Relaxed structures: RuCoAl2

One point defect at a time was put into RuCoAl2: Co vacancy; Ru-on-Co antisite; Ru vacancy. The perfect cell has 32 atoms. Its lattice was held, and the atoms relaxed.

A neutral Co vacancy in RuCoAl2 (P4/mmm), 32-atom cell, relaxed in PBEsol (VASP):
{"group": "I4/mmm", "cell": {"a": 8.232, "c": 11.604}, "sites": [["Al", "16n", 0, 0.2476, 0.1196], ["Al", "16n", 0, 0.2508, 0.3792], ["Co", "2b", 0, 0, 0.5], ["Co", "4c", 0, 0.5, 0], ["Co", "8h", 0.247, 0.247, 0.5], ["Ru", "4d", 0, 0.5, 0.25], ["Ru", "4e", 0, 0, 0.2521], ["Ru", "8f", 0.25, 0.25, 0.25]]}

A neutral Ru-on-Co antisite in RuCoAl2 (P4/mmm), 32-atom cell, relaxed in PBEsol (VASP):
{"group": "I4/mmm", "cell": {"a": 8.232, "c": 11.604}, "sites": [["Al", "16n", 0, 0.2501, 0.3797], ["Al", "16n", 0, 0.2527, 0.122], ["Co", "2b", 0, 0, 0.5], ["Co", "4c", 0, 0.5, 0], ["Co", "8h", 0.2488, 0.2488, 0.5], ["Ru", "2a", 0, 0, 0], ["Ru", "4d", 0, 0.5, 0.25], ["Ru", "4e", 0, 0, 0.2524], ["Ru", "8f", 0.25, 0.25, 0.25]]}

A neutral Ru vacancy in RuCoAl2 (P4/mmm), 32-atom cell, relaxed in PBEsol (VASP):
{"group": "I4/mmm", "cell": {"a": 8.232, "c": 11.604}, "sites": [["Al", "16n", 0, 0.2483, 0.1289], ["Al", "16n", 0, 0.2518, 0.3712], ["Co", "4d", 0, 0.5, 0.25], ["Co", "4e", 0, 0, 0.252], ["Co", "8f", 0.25, 0.25, 0.25], ["Ru", "2b", 0, 0, 0.5], ["Ru", "4c", 0, 0.5, 0], ["Ru", "8h", 0.2483, 0.2483, 0]]}
